Relaxed structures: AlSb

One point defect at a time was put into AlSb: Al vacancy; F interstitial; H interstitial. The perfect cell has 32 atoms. Its lattice was held, and the atoms relaxed.

A neutral F interstitial in AlSb (F-43m), 32-atom cell, relaxed in PBE (VASP):
{"group": "Fmm2", "cell": {"a": 17.628, "b": 17.628, "c": 12.465}, "sites": [["Al", "8c", 0, 0.1278, 0.372], ["Al", "8c", 0, 0.1289, 0.8605], ["Al", "8d", 0.0981, 0, 0.1375], ["Al", "8d", 0.128, 0, 0.6149], ["Al", "16e", 0.1271, 0.2493, 0.1195], ["Al", "16e", 0.2478, 0.1212, 0.874], ["F", "4a", 0, 0, 0.2107], ["Sb", "4a", 0, 0, 0.4938], ["Sb", "4a", 0, 0, 0.9707], ["Sb", "8b", 0.25, 0.25, 0.4917], ["Sb", "8c", 0, 0.2475, 0.9978], ["Sb", "8d", 0.2387, 0, 0.0062], ["Sb", "16e", 0.1266, 0.1249, 0.7409], ["Sb", "16e", 0.1273, 0.1277, 0.2494]]}

A neutral H interstitial in AlSb (F-43m), 32-atom cell, spin-polarized, relaxed in PBE (VASP):
{"group": "R3m", "cell": {"a": 17.628, "c": 10.795}, "sites": [["Al", "3a", 0, 0, 0.7168], ["Al", "9b", 0.0014, 0.5007, 0.7476], ["Al", "9b", 0.0836, 0.1673, 0.409], ["Al", "9b", 0.1731, 0.0865, 0.0846], ["Al", "18c", 0.0832, 0.4164, 0.4105], ["H", "3a", 0, 0, 0.8706], ["Sb", "3a", 0, 0, 0.0578], ["Sb", "9b", 0.0001, 0.5, 0.9955], ["Sb", "9b", 0.0849, 0.1698, 0.6568], ["Sb", "9b", 0.1691, 0.0846, 0.3324], ["Sb", "18c", 0.0004, 0.2504, 0.994]]}
